Relaxed structures: La2Au3Ga5

One point defect at a time was put into La2Au3Ga5: La-on-Ga antisite (site 1 of 4); Ga vacancy (site 2 of 4). The perfect cell has 30 atoms. Its lattice was held, and the atoms relaxed.

La2Au3Ga5 (P-4m2), relaxed in r2SCAN (VASP):
{"group": "P-4m2", "cell": {"a": 4.348, "c": 11.105}, "sites": [["Au", "1a", 0, 0, 0], ["Au", "2g", 0, 0.5, 0.1486], ["Ga", "1b", 0.5, 0.5, 0], ["Ga", "1c", 0.5, 0.5, 0.5], ["Ga", "1d", 0, 0, 0.5], ["Ga", "2g", 0, 0.5, 0.3719], ["La", "2g", 0, 0.5, 0.7497]]}

La2Au3Ga5 (P-4m2), relaxed in PBEsol (VASP):
{"group": "P-4m2", "cell": {"a": 4.296, "c": 11.082}, "sites": [["Au", "1a", 0, 0, 0], ["Au", "2g", 0, 0.5, 0.1484], ["Ga", "1b", 0.5, 0.5, 0], ["Ga", "1c", 0.5, 0.5, 0.5], ["Ga", "1d", 0, 0, 0.5], ["Ga", "2g", 0, 0.5, 0.3705], ["La", "2g", 0, 0.5, 0.7489]]}

A neutral La-on-Ga antisite (site 1 of 4) in La2Au3Ga5 (P-4m2), 30-atom cell, relaxed in r2SCAN (VASP):
{"group": "C222", "cell": {"a": 6.15, "b": 18.449, "c": 11.105}, "sites": [["Au", "2a", 0, 0, 0], ["Au", "4g", 0, 0.3355, 0], ["Au", "4k", 0.25, 0.25, 0.1484], ["Au", "8l", 0.2185, 0.0908, 0.8411], ["Ga", "2c", 0, 0.5, 0.5], ["Ga", "2d", 0, 0, 0.5], ["Ga", "4g", 0, 0.1669, 0], ["Ga", "4h", 0, 0.169, 0.5], ["Ga", "4h", 0, 0.3301, 0.5], ["Ga", "4k", 0.25, 0.25, 0.3718], ["Ga", "8l", 0.247, 0.416, 0.6203], ["La", "2b", 0, 0.5, 0], ["La", "4k", 0.25, 0.25, 0.7465], ["La", "8l", 0.2499, 0.4149, 0.2721]]}

A neutral La-on-Ga antisite (site 1 of 4) in La2Au3Ga5 (P-4m2), 30-atom cell, relaxed in PBEsol (VASP):
{"group": "C222", "cell": {"a": 6.075, "b": 18.225, "c": 11.082}, "sites": [["Au", "2a", 0, 0, 0], ["Au", "4g", 0, 0.3346, 0], ["Au", "4k", 0.25, 0.25, 0.1495], ["Au", "8l", 0.2194, 0.0911, 0.8425], ["Ga", "2c", 0, 0.5, 0.5], ["Ga", "2d", 0, 0, 0.5], ["Ga", "4g", 0, 0.1687, 0], ["Ga", "4h", 0, 0.1683, 0.5], ["Ga", "4h", 0, 0.3307, 0.5], ["Ga", "4k", 0.25, 0.25, 0.3713], ["Ga", "8l", 0.2474, 0.4163, 0.6225], ["La", "2b", 0, 0.5, 0], ["La", "4k", 0.25, 0.25, 0.7437], ["La", "8l", 0.2488, 0.4152, 0.2703]]}

A neutral Ga vacancy (site 2 of 4) in La2Au3Ga5 (P-4m2), 30-atom cell, relaxed in r2SCAN (VASP):
{"group": "C222", "cell": {"a": 6.15, "b": 18.449, "c": 11.105}, "sites": [["Au", "2a", 0, 0, 0], ["Au", "4g", 0, 0.3462, 0], ["Au", "4k", 0.25, 0.25, 0.132], ["Au", "8l", 0.2479, 0.0787, 0.8395], ["Ga", "2b", 0, 0.5, 0], ["Ga", "2d", 0, 0, 0.5], ["Ga", "4g", 0, 0.156, 0], ["Ga", "4h", 0, 0.1709, 0.5], ["Ga", "4h", 0, 0.3313, 0.5], ["Ga", "4k", 0.25, 0.25, 0.3618], ["Ga", "8l", 0.2442, 0.4169, 0.6161], ["La", "4k", 0.25, 0.25, 0.7628], ["La", "8l", 0.2461, 0.0847, 0.2576]]}

A neutral Ga vacancy (site 2 of 4) in La2Au3Ga5 (P-4m2), 30-atom cell, relaxed in PBEsol (VASP):
{"group": "C222", "cell": {"a": 6.075, "b": 18.225, "c": 11.082}, "sites": [["Au", "2a", 0, 0, 0], ["Au", "4g", 0, 0.3449, 0], ["Au", "4k", 0.25, 0.25, 0.1347], ["Au", "8l", 0.2472, 0.0801, 0.8394], ["Ga", "2b", 0, 0.5, 0], ["Ga", "2d", 0, 0, 0.5], ["Ga", "4g", 0, 0.1577, 0], ["Ga", "4h", 0, 0.1657, 0.5], ["Ga", "4h", 0, 0.3305, 0.5], ["Ga", "4k", 0.25, 0.25, 0.3638], ["Ga", "8l", 0.2226, 0.4242, 0.6147], ["La", "4k", 0.25, 0.25, 0.7556], ["La", "8l", 0.2429, 0.0853, 0.2563]]}
